Computed properties of Zn6SSe3Te2 (P3m1)

The starting structure is that of ZnTe (F-43m), with 1/2 of the Te replaced by Se and 1/6 of the Te replaced by S in one ordered arrangement.

Structure relaxed by PBE in the program Quantum ESPRESSO. Also run on that structure: the hybrid HSE06@PBE (GPAW). Relaxed separately: the machine-learned potential PET-OMat-S.

Computing times, on virtual CPUs of a shared server
Method | k-points | One run
PBE (Quantum ESPRESSO) | 7×7×1 | not given
GLLB-SC (GPAW) | 7×7×1 | 69 s on 2 CPUs
HSE06@PBE (GPAW) | 4×4×1 | 93 s on 4 CPUs
PET-OMat-S | n/a | under 1 s on 1 CPU
One run is the wall time to compute the 12-atom cell from scratch, at fixed geometry with those k-points, plus any analysis of its bands, orbitals and charges, which differs between methods.

Spin-orbit coupling is left out of the properties listed below, though the crystal holds Te. The formation energy's elemental references include the S8 molecule.

The crystal is trigonal (P3m1). Its primitive cell in fractional coordinates:
a, b, c = 4.129, 4.129, 20.212 Å; α, β, γ = 90°, 90°, 120°
S 0.3333 0.6667 0.216
Zn 0.6667 0.3333 0.9161
Zn 0 0 0.755
Zn 0.3333 0.6667 0.5718
Zn 0.6667 0.3333 0.4101
Zn 0 0 0.2483
Zn 0.3333 0.6667 0.0999
Se 0 0 0.8771
Se 0.6667 0.3333 0.5328
Se 0 0 0.3712
Te 0.3333 0.6667 0.7036
Te 0.6667 0.3333 0.048

Property | Method and value
Band gap (eV) | PBE gives 0.33, HSE06@PBE gives 1.11
Formation energy (eV/atom) | PBE gives −0.601, PET-OMat-S gives −0.613
Volume per atom (Å³) | PBE gives 24.86, PET-OMat-S gives 24.98
Bulk modulus (GPa) | PET-OMat-S gives 51
Harmonic-mean electron mass (m_e) | PBE gives 0.084
Harmonic-mean hole mass (m_e) | PBE gives 0.22

In PBE the gap is direct; the valence edge is mainly Te p. The force field Stillinger-Weber disagrees on the bulk modulus, giving 84 GPa.

At 0 K, PBE in the program VASP finds no imaginary vibration at the zone centre.